Relaxed structures: InGa3Te2S2

Hydrostatic pressure was applied to InGa3Te2S2. The atoms and the lattice relaxed at each pressure.

InGa3Te2S2 (P3m1), relaxed in rVV10 (our DFT code):
{"group": "P3m1", "cell": {"a": 3.98, "c": 16.367}, "sites": [["Ga", "1b", "1/3", "2/3", 0.1433], ["Ga", "1c", "2/3", "1/3", 0.6955], ["Ga", "1c", "2/3", "1/3", 0.8472], ["In", "1b", "1/3", "2/3", 0.3059], ["S", "1b", "1/3", "2/3", 0.9036], ["S", "1c", "2/3", "1/3", 0.0864], ["Te", "1b", "1/3", "2/3", 0.6124], ["Te", "1c", "2/3", "1/3", 0.4057]]}

InGa3Te2S2 (P3m1), relaxed in LDA (GPAW):
{"group": "P3m1", "cell": {"a": 3.846, "c": 15.92}, "sites": [["Ga", "1b", "1/3", "2/3", 0.1453], ["Ga", "1c", "2/3", "1/3", 0.6943], ["Ga", "1c", "2/3", "1/3", 0.8459], ["In", "1b", "1/3", "2/3", 0.3065], ["S", "1b", "1/3", "2/3", 0.9048], ["S", "1c", "2/3", "1/3", 0.0862], ["Te", "1b", "1/3", "2/3", 0.6098], ["Te", "1c", "2/3", "1/3", 0.4071]]}

InGa3Te2S2 (P3m1), relaxed in vdW-DF3-opt1 (Quantum ESPRESSO):
{"group": "P3m1", "cell": {"a": 3.896, "c": 16.222}, "sites": [["Ga", "1b", "1/3", "2/3", 0.1449], ["Ga", "1c", "2/3", "1/3", 0.6956], ["Ga", "1c", "2/3", "1/3", 0.8456], ["In", "1b", "1/3", "2/3", 0.3056], ["S", "1b", "1/3", "2/3", 0.9031], ["S", "1c", "2/3", "1/3", 0.087], ["Te", "1b", "1/3", "2/3", 0.6127], ["Te", "1c", "2/3", "1/3", 0.4053]]}

InGa3Te2S2 (P3m1), relaxed in HSE06+D3(BJ) (VASP):
{"group": "P3m1", "cell": {"a": 3.844, "c": 15.951}, "sites": [["Ga", "1b", "1/3", "2/3", 0.1455], ["Ga", "1c", "2/3", "1/3", 0.693], ["Ga", "1c", "2/3", "1/3", 0.8452], ["In", "1b", "1/3", "2/3", 0.3081], ["S", "1b", "1/3", "2/3", 0.9032], ["S", "1c", "2/3", "1/3", 0.0873], ["Te", "1b", "1/3", "2/3", 0.6085], ["Te", "1c", "2/3", "1/3", 0.4092]]}

InGa3Te2S2 (P3m1), at 1.5 GPa, relaxed in r2SCAN+D3(BJ) (our DFT code):
{"group": "P3m1", "cell": {"a": 3.855, "c": 15.972}, "sites": [["Ga", "1b", "1/3", "2/3", 0.1434], ["Ga", "1c", "2/3", "1/3", 0.6958], ["Ga", "1c", "2/3", "1/3", 0.8469], ["In", "1b", "1/3", "2/3", 0.3054], ["S", "1b", "1/3", "2/3", 0.9045], ["S", "1c", "2/3", "1/3", 0.0855], ["Te", "1b", "1/3", "2/3", 0.6119], ["Te", "1c", "2/3", "1/3", 0.4066]]}

InGa3Te2S2 (P3m1), at 1.5 GPa, relaxed in rVV10 (our DFT code):
{"group": "P3m1", "cell": {"a": 3.935, "c": 16.009}, "sites": [["Ga", "1b", "1/3", "2/3", 0.1416], ["Ga", "1c", "2/3", "1/3", 0.6948], ["Ga", "1c", "2/3", "1/3", 0.8486], ["In", "1b", "1/3", "2/3", 0.3064], ["S", "1b", "1/3", "2/3", 0.9067], ["S", "1c", "2/3", "1/3", 0.0832], ["Te", "1b", "1/3", "2/3", 0.6094], ["Te", "1c", "2/3", "1/3", 0.4093]]}

InGa3Te2S2 (P3m1), at 1.5 GPa, relaxed in LDA (GPAW):
{"group": "P3m1", "cell": {"a": 3.81, "c": 15.578}, "sites": [["Ga", "1b", "1/3", "2/3", 0.1434], ["Ga", "1c", "2/3", "1/3", 0.6936], ["Ga", "1c", "2/3", "1/3", 0.8476], ["In", "1b", "1/3", "2/3", 0.3071], ["S", "1b", "1/3", "2/3", 0.9082], ["S", "1c", "2/3", "1/3", 0.0827], ["Te", "1b", "1/3", "2/3", 0.6066], ["Te", "1c", "2/3", "1/3", 0.4107]]}

InGa3Te2S2 (P3m1), at 1.5 GPa, relaxed in vdW-DF3-opt1 (Quantum ESPRESSO):
{"group": "P3m1", "cell": {"a": 3.856, "c": 15.829}, "sites": [["Ga", "1b", "1/3", "2/3", 0.143], ["Ga", "1c", "2/3", "1/3", 0.6946], ["Ga", "1c", "2/3", "1/3", 0.8472], ["In", "1b", "1/3", "2/3", 0.3065], ["S", "1b", "1/3", "2/3", 0.9066], ["S", "1c", "2/3", "1/3", 0.0835], ["Te", "1b", "1/3", "2/3", 0.6091], ["Te", "1c", "2/3", "1/3", 0.4095]]}

InGa3Te2S2 (P3m1), at 1.5 GPa, relaxed in HSE06+D3(BJ) (VASP):
{"group": "P3m1", "cell": {"a": 3.808, "c": 15.66}, "sites": [["Ga", "1b", "1/3", "2/3", 0.1436], ["Ga", "1c", "2/3", "1/3", 0.6929], ["Ga", "1c", "2/3", "1/3", 0.8469], ["In", "1b", "1/3", "2/3", 0.3081], ["S", "1b", "1/3", "2/3", 0.9063], ["S", "1c", "2/3", "1/3", 0.0841], ["Te", "1b", "1/3", "2/3", 0.6063], ["Te", "1c", "2/3", "1/3", 0.4118]]}

InGa3Te2S2 (P3m1), at 3 GPa, relaxed in r2SCAN+D3(BJ) (our DFT code):
{"group": "P3m1", "cell": {"a": 3.822, "c": 15.709}, "sites": [["Ga", "1b", "1/3", "2/3", 0.1423], ["Ga", "1c", "2/3", "1/3", 0.6952], ["Ga", "1c", "2/3", "1/3", 0.8479], ["In", "1b", "1/3", "2/3", 0.306], ["S", "1b", "1/3", "2/3", 0.9066], ["S", "1c", "2/3", "1/3", 0.0833], ["Te", "1b", "1/3", "2/3", 0.6095], ["Te", "1c", "2/3", "1/3", 0.4093]]}

InGa3Te2S2 (P3m1), at 3 GPa, relaxed in rVV10 (our DFT code):
{"group": "P3m1", "cell": {"a": 3.895, "c": 15.78}, "sites": [["Ga", "1b", "1/3", "2/3", 0.1407], ["Ga", "1c", "2/3", "1/3", 0.6945], ["Ga", "1c", "2/3", "1/3", 0.8493], ["In", "1b", "1/3", "2/3", 0.3066], ["S", "1b", "1/3", "2/3", 0.9087], ["S", "1c", "2/3", "1/3", 0.0812], ["Te", "1b", "1/3", "2/3", 0.6074], ["Te", "1c", "2/3", "1/3", 0.4116]]}

InGa3Te2S2 (P3m1), at 3 GPa, relaxed in LDA (GPAW):
{"group": "P3m1", "cell": {"a": 3.771, "c": 15.387}, "sites": [["Ga", "1b", "1/3", "2/3", 0.1421], ["Ga", "1c", "2/3", "1/3", 0.6935], ["Ga", "1c", "2/3", "1/3", 0.8486], ["In", "1b", "1/3", "2/3", 0.3069], ["S", "1b", "1/3", "2/3", 0.9107], ["S", "1c", "2/3", "1/3", 0.0801], ["Te", "1b", "1/3", "2/3", 0.6046], ["Te", "1c", "2/3", "1/3", 0.4134]]}

InGa3Te2S2 (P3m1), at 3 GPa, relaxed in vdW-DF3-opt1 (Quantum ESPRESSO):
{"group": "P3m1", "cell": {"a": 3.82, "c": 15.594}, "sites": [["Ga", "1b", "1/3", "2/3", 0.142], ["Ga", "1c", "2/3", "1/3", 0.6942], ["Ga", "1c", "2/3", "1/3", 0.8481], ["In", "1b", "1/3", "2/3", 0.3068], ["S", "1b", "1/3", "2/3", 0.9087], ["S", "1c", "2/3", "1/3", 0.0813], ["Te", "1b", "1/3", "2/3", 0.6068], ["Te", "1c", "2/3", "1/3", 0.4121]]}

InGa3Te2S2 (P3m1), at 3 GPa, relaxed in HSE06+D3(BJ) (VASP):
{"group": "P3m1", "cell": {"a": 3.776, "c": 15.463}, "sites": [["Ga", "1b", "1/3", "2/3", 0.1426], ["Ga", "1c", "2/3", "1/3", 0.6927], ["Ga", "1c", "2/3", "1/3", 0.8478], ["In", "1b", "1/3", "2/3", 0.3082], ["S", "1b", "1/3", "2/3", 0.9082], ["S", "1c", "2/3", "1/3", 0.0822], ["Te", "1b", "1/3", "2/3", 0.6046], ["Te", "1c", "2/3", "1/3", 0.4138]]}

InGa3Te2S2 (P3m1), at 6 GPa, relaxed in r2SCAN+D3(BJ) (our DFT code):
{"group": "P3m1", "cell": {"a": 3.763, "c": 15.377}, "sites": [["Ga", "1b", "1/3", "2/3", 0.1411], ["Ga", "1c", "2/3", "1/3", 0.6946], ["Ga", "1c", "2/3", "1/3", 0.8488], ["In", "1b", "1/3", "2/3", 0.3063], ["S", "1b", "1/3", "2/3", 0.9094], ["S", "1c", "2/3", "1/3", 0.0805], ["Te", "1b", "1/3", "2/3", 0.6063], ["Te", "1c", "2/3", "1/3", 0.413]]}

InGa3Te2S2 (P3m1), at 6 GPa, relaxed in rVV10 (our DFT code):
{"group": "P3m1", "cell": {"a": 3.816, "c": 15.527}, "sites": [["Ga", "1b", "1/3", "2/3", 0.1393], ["Ga", "1c", "2/3", "1/3", 0.6947], ["Ga", "1c", "2/3", "1/3", 0.8501], ["In", "1b", "1/3", "2/3", 0.3059], ["S", "1b", "1/3", "2/3", 0.9116], ["S", "1c", "2/3", "1/3", 0.0783], ["Te", "1b", "1/3", "2/3", 0.6047], ["Te", "1c", "2/3", "1/3", 0.4154]]}

InGa3Te2S2 (P3m1), at 6 GPa, relaxed in LDA (GPAW):
{"group": "P3m1", "cell": {"a": 3.71, "c": 15.14}, "sites": [["Ga", "1b", "1/3", "2/3", 0.1412], ["Ga", "1c", "2/3", "1/3", 0.6934], ["Ga", "1c", "2/3", "1/3", 0.8492], ["In", "1b", "1/3", "2/3", 0.3069], ["S", "1b", "1/3", "2/3", 0.9134], ["S", "1c", "2/3", "1/3", 0.0774], ["Te", "1b", "1/3", "2/3", 0.6017], ["Te", "1c", "2/3", "1/3", 0.4168]]}

InGa3Te2S2 (P3m1), at 6 GPa, relaxed in vdW-DF3-opt1 (Quantum ESPRESSO):
{"group": "P3m1", "cell": {"a": 3.749, "c": 15.324}, "sites": [["Ga", "1b", "1/3", "2/3", 0.1405], ["Ga", "1c", "2/3", "1/3", 0.6942], ["Ga", "1c", "2/3", "1/3", 0.8491], ["In", "1b", "1/3", "2/3", 0.3064], ["S", "1b", "1/3", "2/3", 0.9118], ["S", "1c", "2/3", "1/3", 0.0781], ["Te", "1b", "1/3", "2/3", 0.6039], ["Te", "1c", "2/3", "1/3", 0.4159]]}

InGa3Te2S2 (P3m1), at 6 GPa, relaxed in HSE06+D3(BJ) (VASP):
{"group": "P3m1", "cell": {"a": 3.72, "c": 15.191}, "sites": [["Ga", "1b", "1/3", "2/3", 0.1414], ["Ga", "1c", "2/3", "1/3", 0.6927], ["Ga", "1c", "2/3", "1/3", 0.8488], ["In", "1b", "1/3", "2/3", 0.3081], ["S", "1b", "1/3", "2/3", 0.9108], ["S", "1c", "2/3", "1/3", 0.0795], ["Te", "1b", "1/3", "2/3", 0.6022], ["Te", "1c", "2/3", "1/3", 0.4165]]}
